Relaxed structures: BaFBr

One point defect at a time was put into BaFBr: F vacancy; Ba vacancy; Br interstitial. The perfect cell has 24 atoms. Its lattice was held, and the atoms relaxed.

A neutral F vacancy in BaFBr (P4/nmm), 24-atom cell, spin-polarized, relaxed in PBEsol (VASP):
{"group": "I-4m2", "cell": {"a": 8.91, "c": 14.763}, "sites": [["Ba", "8i", 0, 0.25, 0.5964], ["Ba", "8i", 0, 0.254, 0.0971], ["Br", "8i", 0, 0.2471, 0.826], ["Br", "8i", 0, 0.2485, 0.3239], ["F", "2b", 0, 0, 0.5], ["F", "4f", 0, 0.5, 0.5007], ["F", "8g", 0.25, 0.25, 0.5]]}

A neutral Ba vacancy in BaFBr (P4/nmm), 24-atom cell, spin-polarized, relaxed in PBEsol (VASP):
{"group": "I4mm", "cell": {"a": 8.91, "c": 14.763}, "sites": [["Ba", "2a", 0, 0, 0.1559], ["Ba", "4b", 0, 0.5, 0.1544], ["Ba", "8c", 0.2467, 0.2467, 0.8392], ["Br", "2a", 0, 0, 0.4333], ["Br", "2a", 0, 0, 0.9384], ["Br", "4b", 0, 0.5, 0.4326], ["Br", "8c", 0.2429, 0.2429, 0.0652], ["F", "8d", 0, 0.2457, 0.2486], ["F", "8d", 0, 0.2753, 0.7581]]}

A neutral Br interstitial in BaFBr (P4/nmm), 24-atom cell, spin-polarized, relaxed in PBEsol (VASP):
25
Lattice="0 8.9102 0 -8.9102 0 0 4.4551 4.4551 7.3813" pbc="T T T"
F -6.683 2.255 0.16
F -6.683 6.71 0.167
Ba -2.228 4.523 1.319
Ba -2.228 8.897 1.319
Ba -6.683 4.47 1.518
Ba -6.683 8.95 1.518
Br -4.13 2.255 2.377
Br -0.325 2.255 2.377
Br -4.352 6.71 2.549
Br -0.103 6.71 2.549
Br 2.228 11.165 4.148
Br 2.228 5.038 4.692
Br 2.228 8.382 4.692
Br -2.228 4.492 4.781
Br -2.228 8.928 4.781
Ba -4.346 6.71 6.067
Ba -0.109 6.71 6.067
Ba -4.308 11.165 6.054
Ba -0.147 11.165 6.054
F 2.228 11.165 7.245
F 2.228 6.71 7.26
F -4.388 4.453 7.368
F -0.067 4.453 7.368
F -4.388 8.967 7.368
F -0.067 8.967 7.368
